Relaxed structures: Ca3Hg2As4

In Ca3Hg2As4, a fraction x of the As atoms was replaced by P. Every composition used one cell of 9 atoms with 4 of these sites, and the atoms and the lattice relaxed.

Ca3Hg2As3P (Cm), relaxed in PBEsol:
{"group": "Cm", "cell": {"a": 15.381, "b": 4.313, "c": 6.673, "beta": 112.31}, "sites": [["As", "2a", 0.0142, 0.5, 0.3277], ["As", "2a", 0.2106, 0, 0.2322], ["As", "2a", 0.4859, 0, 0.6707], ["Ca", "2a", 0.1437, 0, 0.5934], ["Ca", "2a", 0.3563, 0.5, 0.4139], ["Ca", "2a", 0.4986, 0.5, 0.999], ["Hg", "2a", 0.1601, 0.5, 0.9765], ["Hg", "2a", 0.3408, 0, 0.0122], ["P", "2a", 0.2898, 0.5, 0.7743]]}

Ca3Hg2As3P (Cm), relaxed in HSE06:
{"group": "Cm", "cell": {"a": 15.643, "b": 4.365, "c": 6.798, "beta": 112.98}, "sites": [["As", "2a", 0.0133, 0.5, 0.3307], ["As", "2a", 0.2098, 0, 0.2233], ["As", "2a", 0.4872, 0, 0.667], ["Ca", "2a", 0.1463, 0, 0.5841], ["Ca", "2a", 0.3533, 0.5, 0.4244], ["Ca", "2a", 0.4985, 0.5, 0.9992], ["Hg", "2a", 0.1604, 0.5, 0.972], ["Hg", "2a", 0.3406, 0, 0.0175], ["P", "2a", 0.2906, 0.5, 0.7817]]}

Ca3Hg2As2P2 (Cm), relaxed in PBEsol:
{"group": "Cm", "cell": {"a": 15.38, "b": 4.282, "c": 6.594, "beta": 112.54}, "sites": [["As", "2a", 0.2115, 0, 0.2369], ["As", "2a", 0.4876, 0, 0.6652], ["Ca", "2a", 0.0002, 0, 0.0069], ["Ca", "2a", 0.1394, 0, 0.5895], ["Ca", "2a", 0.3576, 0.5, 0.4115], ["Hg", "2a", 0.1614, 0.5, 0.9773], ["Hg", "2a", 0.3424, 0, 0.0119], ["P", "2a", 0.0097, 0.5, 0.3282], ["P", "2a", 0.2902, 0.5, 0.7726]]}

Ca3Hg2As2P2 (Cm), relaxed in HSE06:
{"group": "Cm", "cell": {"a": 15.632, "b": 4.335, "c": 6.72, "beta": 113.14}, "sites": [["As", "2a", 0.2102, 0, 0.2275], ["As", "2a", 0.4891, 0, 0.6599], ["Ca", "2a", 0.1414, 0, 0.5815], ["Ca", "2a", 0.3542, 0.5, 0.4228], ["Ca", "2a", 0.5, 0.5, 0.0066], ["Hg", "2a", 0.1616, 0.5, 0.973], ["Hg", "2a", 0.3423, 0, 0.0177], ["P", "2a", 0.0097, 0.5, 0.3295], ["P", "2a", 0.2914, 0.5, 0.7815]]}

Ca3Hg2AsP3 (Cm), relaxed in PBEsol:
{"group": "Cm", "cell": {"a": 15.239, "b": 4.245, "c": 6.586, "beta": 112.39}, "sites": [["As", "2a", 0.013, 0.5, 0.3353], ["Ca", "2a", 0.1468, 0, 0.5863], ["Ca", "2a", 0.3567, 0.5, 0.4185], ["Ca", "2a", 0.4985, 0.5, 0.9927], ["Hg", "2a", 0.1577, 0.5, 0.98], ["Hg", "2a", 0.3391, 0, 0.0193], ["P", "2a", 0.2094, 0, 0.2228], ["P", "2a", 0.2896, 0.5, 0.7747], ["P", "2a", 0.4894, 0, 0.6704]]}

Ca3Hg2AsP3 (Cm), relaxed in HSE06:
{"group": "Cm", "cell": {"a": 15.497, "b": 4.295, "c": 6.702, "beta": 113.09}, "sites": [["As", "2a", 0.0115, 0.5, 0.3399], ["Ca", "2a", 0.1495, 0, 0.5767], ["Ca", "2a", 0.3551, 0.5, 0.4258], ["Ca", "2a", 0.4986, 0.5, 0.9934], ["Hg", "2a", 0.1579, 0.5, 0.9756], ["Hg", "2a", 0.3388, 0, 0.0229], ["P", "2a", 0.2088, 0, 0.2156], ["P", "2a", 0.2903, 0.5, 0.7808], ["P", "2a", 0.4895, 0, 0.6692]]}

Ca3Hg2P4 (C2/m), relaxed in PBEsol:
{"group": "C2/m", "cell": {"a": 15.212, "b": 4.215, "c": 6.517, "beta": 112.67}, "sites": [["Ca", "2a", 0, 0, 0], ["Ca", "4i", 0.1421, 0, 0.5831], ["Hg", "4i", 0.159, 0.5, 0.9808], ["P", "4i", 0.009, 0.5, 0.3372], ["P", "4i", 0.21, 0, 0.227]]}

Ca3Hg2P4 (C2/m), relaxed in HSE06:
{"group": "C2/m", "cell": {"a": 15.446, "b": 4.262, "c": 6.627, "beta": 113.18}, "sites": [["Ca", "2a", 0, 0, 0], ["Ca", "4i", 0.144, 0, 0.5756], ["Hg", "4i", 0.1594, 0.5, 0.9768], ["P", "4i", 0.0082, 0.5, 0.3393], ["P", "4i", 0.2091, 0, 0.2201]]}
